Crystal record: Fe2OTe (R-3m)

Fe2OTe was modelled from Fe2OS (R-3m; itself made from FeO by substitution) by replacing S by Te.

Method
PBEsol: plane-wave DFT (VASP), gave the structure

Computing times, on virtual CPUs of a shared server
Method | k-points | One run
PBEsol (VASP) | 14×14×14 | 3.9 min on 4 CPUs
MS2 (VASP) | 14×14×14 | 13 min on 6 CPUs
One run is the wall time to compute the 4-atom cell from scratch, at fixed geometry with those k-points, plus any analysis of its bands, orbitals and charges, which differs between methods.

A machine-learned potential finds that this structure, once disturbed, distorts and gains at least 267 meV per atom. The density of states is a broadened average over interpolated bands, and can be 20% or more from the value at the Fermi level itself. The Fermi velocity is from interpolated bands, which at times puts it 10 to 20% too low. Bulk Fe2OTe was computed with parallel spins. At its relaxed geometry under PBEsol, the lower of two antiparallel starts ends about 15 meV per magnetic atom lower, so the moment, gap and stability given are not the ground state's.

Properties
Property | PBEsol
Formation energy (eV/atom) | −0.197
Spin moment per atom (μB) | 1.53
Volume per atom (Å³) | 13.79
Density of states at E_F (states/eV per atom) | 0.78
Mean Fermi velocity (10⁵ m/s) | 2.7

It has no band gap in PBEsol, and the states at the Fermi level are mainly Fe d. The machine-learned potential SevenNet-l3i5 has no result, as it relaxes the parent to another structure.

Structure
data_Fe2OTe
_symmetry_space_group_name_H-M 'R-3m'
_symmetry_Int_Tables_number 166
_cell_length_a 3.356
_cell_length_b 3.356
_cell_length_c 16.962
_cell_angle_alpha 90
_cell_angle_beta 90
_cell_angle_gamma 120
loop_
_atom_site_label
_atom_site_fract_x
_atom_site_fract_y
_atom_site_fract_z
O1 0 0 0.5
Te1 0 0 0
Fe1 0 0 0.2181